Computed properties of AuMnS2 (P2/c)

AuMnS2 was derived from AuCoS2 (P2/c) by replacing Co by Mn.

Method
Our DFT code relaxed the cell in PBEsol, with our DFT code's soft PAW datasets, plane waves to 420 eV, Gaussian smearing of 0.1 eV. A copy was also relaxed with the machine-learned potential PET-OMat-S and r2SCAN (our DFT code).

Computing times, on virtual CPUs of a shared AMD EPYC server
Method | k-points | One run
PBEsol (our DFT code) | 5×11×6 | 1.7 min on 1 CPU
r2SCAN (our DFT code) | 5×11×6 | 99 s on 1 CPU
HSE06 (VASP) | 3×6×4 | not given
PET-OMat-S | n/a | under 1 s on 1 CPU
PBEsol+DMFT (w2dynamics) | 10×6×6 | not given
One run is the wall time to compute the 8-atom cell from scratch, at fixed geometry with those k-points, plus any analysis of its bands, orbitals and charges, which differs between methods. DMFT's k-points and times are for primitive cells, which can have fewer atoms, and one run covers its bands and all the iterations of its loop.

The formation energy's elemental references include antiferromagnetic fcc Mn and the S8 molecule. Bulk AuMnS2 was computed with parallel spins. At its relaxed geometry under PBEsol, the lower of two antiparallel starts ends within 15 meV per magnetic atom, so the true order is left open.

Structure
data_AuMnS2
_symmetry_space_group_name_H-M 'P2/c'
_symmetry_Int_Tables_number 13
_cell_length_a 7.078
_cell_length_b 3.252
_cell_length_c 5.729
_cell_angle_alpha 90
_cell_angle_beta 97.53
_cell_angle_gamma 90
loop_
_atom_site_label
_atom_site_fract_x
_atom_site_fract_y
_atom_site_fract_z
S1 0.182 0.7253 0.4497
Mn1 0 0.2369 0.25
Au1 0.5 0.5 0

Properties
Property | Method and value
Formation energy (eV/atom) | PBEsol gives −0.415, PET-OMat-S gives −0.377
Spin moment per atom (μB) | PBEsol gives 0.50, r2SCAN gives 1.00
Volume per atom (Å³) | PBEsol gives 16.34, PET-OMat-S gives 17.57
Bulk modulus (GPa) | PBEsol gives 110, PET-OMat-S gives 78

It has no band gap in PBEsol, and the states at the Fermi level are mainly Mn d. The hybrid HSE06 in our DFT code has no result, as it relaxes the crystal to another structure. Dynamical mean-field theory (PBEsol+DMFT in w2dynamics; U = 6 eV and J = 0.76 eV on Mn d; a static U of 3 eV on S p) describes the paramagnet at 600 K. Such results depend on U and J, and some true Mott insulators stay metals. The paramagnet is a metal whose carriers scatter strongly off the large moments of Mn, so no mass enhancement is given. It has unscreened d moments of up to 3.0 μB.

Stability
At 0 K, PBEsol finds no imaginary vibration at the zone centre, though r2SCAN finds almost no stiffness against one strain.